Relaxed structures: ZrMoN2

In ZrMoN2, one N atom in 18 was replaced by C, O or Cl. All runs used one cell of 36 atoms, in which the atoms and the lattice relaxed.

C substituting for N in ZrMoN2 (P-6m2), 1 in 18, relaxed in PBE (VASP):
{"group": "R3m", "cell": {"a": 9.037, "c": 16.883}, "sites": [["C", "3a", 0, 0, 0.0917], ["Mo", "9b", 0.1104, 0.2209, 0.166], ["Mo", "9b", 0.1109, 0.2218, 0.8329], ["Mo", "9b", 0.111, 0.2219, 0.5007], ["N", "3a", 0, 0, 0.244], ["N", "3a", 0, 0, 0.424], ["N", "3a", 0, 0, 0.5767], ["N", "3a", 0, 0, 0.7568], ["N", "3a", 0, 0, 0.9091], ["N", "18c", 0.0001, 0.3346, 0.0902], ["N", "18c", 0.0005, 0.3327, 0.9095], ["Zr", "9b", 0.2221, 0.4443, 0.6671], ["Zr", "9b", 0.2222, 0.4443, 0.0001], ["Zr", "9b", 0.2222, 0.4444, 0.333]]}

O substituting for N in ZrMoN2 (P-6m2), 1 in 18, relaxed in PBE (VASP):
36
Lattice="0 5.35 5.5797 -4.5585 2.6127 -5.5207 -4.5585 -2.6127 5.5207" pbc="T T T"
O -4.569 2.376 -4.262
N -4.569 2.657 -1.546
Zr -6.072 1.768 0.019
Zr -3.066 1.768 0.019
Zr -4.569 4.385 -0.017
N -6.094 -0.006 1.491
N -3.043 -0.006 1.491
N -7.594 2.686 1.521
N -4.569 2.675 1.479
N -1.544 2.686 1.521
N -6.085 5.33 1.498
N -3.053 5.33 1.498
Mo -4.569 0.816 2.803
Mo -6.07 3.617 2.791
Mo -3.068 3.617 2.791
Mo -4.569 6.188 2.828
Mo -7.374 1.08 3.021
Mo -1.763 1.08 3.021
N -6.014 -0.08 4.114
N -3.124 -0.08 4.114
N -4.569 2.71 4.089
N -7.618 2.809 4.108
N -1.52 2.809 4.108
N -6.081 5.352 4.098
N -3.057 5.352 4.098
Zr -6.097 1.772 5.533
Zr -3.041 1.772 5.533
Zr -7.572 4.453 5.548
Zr -1.566 4.453 5.548
Zr -4.569 -0.879 5.643
Zr -4.569 4.446 5.597
N -4.569 2.726 7.027
Mo -4.569 1.042 8.301
Mo -6.091 3.581 8.317
Mo -3.047 3.581 8.317
N -4.569 2.741 9.632

Cl substituting for N in ZrMoN2 (P-6m2), 1 in 18, relaxed in PBE (VASP):
{"group": "R3m", "cell": {"a": 9.344, "c": 16.581}, "sites": [["Cl", "3a", 0, 0, 0.0949], ["Mo", "9b", 0.0497, 0.5248, 0.846], ["Mo", "9b", 0.0924, 0.5462, 0.1664], ["Mo", "9b", 0.1057, 0.2113, 0.8288], ["N", "3a", 0, 0, 0.2534], ["N", "3a", 0, 0, 0.4182], ["N", "3a", 0, 0, 0.5788], ["N", "3a", 0, 0, 0.7519], ["N", "3a", 0, 0, 0.9112], ["N", "18c", 0.0066, 0.3394, 0.4197], ["N", "18c", 0.0142, 0.3465, 0.5787], ["Zr", "9b", 0.2172, 0.4343, 0.6634], ["Zr", "9b", 0.2184, 0.1092, 0.3326], ["Zr", "9b", 0.2221, 0.111, 0.6633]]}
